NbCoPb (F-43m)

The starting structure is that of NbCoSn (F-43m), with Sn replaced by Pb.

How was it computed?
Structure relaxed by PBEsol in the program Quantum ESPRESSO. Also run on that structure: r2SCAN+rVV10 (VASP) and LDA (VASP). Relaxed separately: the machine-learned potential MACE-MPA-0.

Computing times, on virtual CPUs of a shared server
Method | k-points | One run
PBEsol (Quantum ESPRESSO) | 9×9×9 | 75 s on 1 CPU
LDA (VASP) | 9×9×9 | not given
r2SCAN+rVV10 (VASP) | 9×9×9 | not given
MACE-MPA-0 | n/a | under 1 s on 1 CPU
One run is the wall time to compute the 3-atom cell from scratch, at fixed geometry with those k-points, plus any analysis of its bands, orbitals and charges, which differs between methods.

The properties listed below are for a state with no moment on Co. Spin-orbit coupling is left out of the properties listed below, though the crystal holds Pb.

Where are the atoms?
The crystal is cubic (F-43m). Its primitive cell in extended XYZ format, in Å:
3
Lattice="0 2.9879 2.9879 2.9879 0 2.9879 2.9879 2.9879 0" pbc="T T T"
Co 1.494 1.494 1.494
Nb 2.988 2.988 2.988
Pb 0 0 0

What does the calculation predict?
Band gap (eV): PBEsol gives 0.97, r2SCAN+rVV10 gives 1.08, LDA gives 0.96
Formation energy (eV/atom): PBEsol gives 0.004, MACE-MPA-0 gives 0.084
Volume per atom (Å³): PBEsol gives 17.78, MACE-MPA-0 gives 18.84
Bulk modulus (GPa): MACE-MPA-0 gives 172
Harmonic-mean electron mass (m_e): LDA gives 1.282
Shear modulus (GPa): MACE-MPA-0 gives 69
Highest TO phonon at Γ (cm⁻¹): MACE-MPA-0 gives 230

In PBEsol the gap is indirect; the valence edge is mainly Co d; the conduction edge is mainly Co d and Nb d. In GPAW, PBEsol gives a formation energy of −0.038 eV/atom.

What is known of its stability?
At 0 K, PBEsol in the program GPAW finds no imaginary vibration at the zone centre.